Crystal record: W3CoGe2Si6 (C2/m)

This crystal was modelled from W3MoGe2Si6 (C2/m; itself made from WSi2 by substitution) by replacing Mo by Co.

We optimised the atoms and lattice with plane-wave PBE in VASP, keeping the symmetry. For comparison we relaxed it with the machine-learned potential SevenNet-l3i5.

Computing times, on virtual CPUs of a shared server
Method | k-points | One run
PBE (VASP) | 11×11×3 | 3.1 min on 8 CPUs
SevenNet-l3i5 | n/a | under 1 s on 1 CPU
One run is the wall time to compute the 12-atom cell from scratch, at fixed geometry with those k-points, plus any analysis of its bands, orbitals and charges, which differs between methods.

A machine-learned potential finds that this structure, once disturbed, distorts and gains at least 8 meV per atom. The density of states is a broadened average over interpolated bands, and can be 20% or more from the value at the Fermi level itself. The properties listed below are for a state with no moment on Co.

The crystal is monoclinic (C2/m). Its primitive cell in POSCAR format:
W3CoGe2Si6
1.0
1.3076 -1.6414 4.081
1.3076 1.6414 4.081
-12.3818 0 -0.2291
Si Ge Co W
6 2 1 3
Direct
0.4883 0.4883 0.8252
0.5117 0.5117 0.1748
0.0146 0.0146 0.3479
0.7746 0.7746 0.4273
0.2254 0.2254 0.5727
0.9854 0.9854 0.6521
0.2448 0.2448 0.9107
0.7552 0.7552 0.0893
0.5 0.5 0.5
0.7391 0.7391 0.7375
0 0 0
0.2609 0.2609 0.2625

Formation energy (eV/atom): PBE gives −0.122, SevenNet-l3i5 gives −0.216
Volume per atom (Å³): PBE gives 13.74, SevenNet-l3i5 gives 13.75
Bulk modulus (GPa): SevenNet-l3i5 gives 220
Density of states within 0.4 eV of E_F (states/eV per atom): PBE gives 0.31

It has no band gap in PBE, and the states at the Fermi level are mainly Co d and W d.

At 0 K, SevenNet-l3i5 finds no imaginary vibration in a supercell of 48 atoms.